InVSe4 (P2/m)

This crystal was modelled from InVS4 (P2/m; itself made from CrS2 by substitution) by replacing S by Se.

Method
The geometry is from PBE+D3(BJ) (GPAW, 550 eV cutoff) under symmetry constraints. Single-point runs followed with LDA (VASP).

Computing times, on virtual CPUs of a shared server
Method | k-points | One run
PBE+D3(BJ) (GPAW) | 7×11×6 | 2.9 min on 8 CPUs
LDA (VASP) | 7×11×6 | not given
r2SCAN+rVV10 (VASP) | 7×11×6 | not given
One run is the wall time to compute the 6-atom cell from scratch, at fixed geometry with those k-points, plus any analysis of its bands, orbitals and charges, which differs between methods.

The density of states is a broadened average over interpolated bands, and can be 20% or more from the value at the Fermi level itself. The spins were started parallel, and another order may lie lower.

Structure
The crystal is monoclinic (P2/m). Its primitive cell in fractional coordinates:
a, b, c = 5.621, 3.493, 6.738 Å; α, β, γ = 90°, 86.76°, 90°
Se 0.2634 0.5 0.1378
Se 0.7271 0 0.3035
Se 0.2729 0 0.6965
Se 0.7366 0.5 0.8622
V 0 0 0
In 0 0.5 0.5

Properties
Property | Method and value
Formation energy (eV/atom) | PBE+D3(BJ) gives −0.413
Spin moment per atom (μB) | PBE+D3(BJ) gives 0.08, LDA gives 0.00
Volume per atom (Å³) | PBE+D3(BJ) gives 22.01
Density of states at E_F (states/eV per atom) | PBE+D3(BJ) gives 0.56, LDA gives 0.60

It has no band gap in PBE+D3(BJ), and the states at the Fermi level are mainly V d and Se p.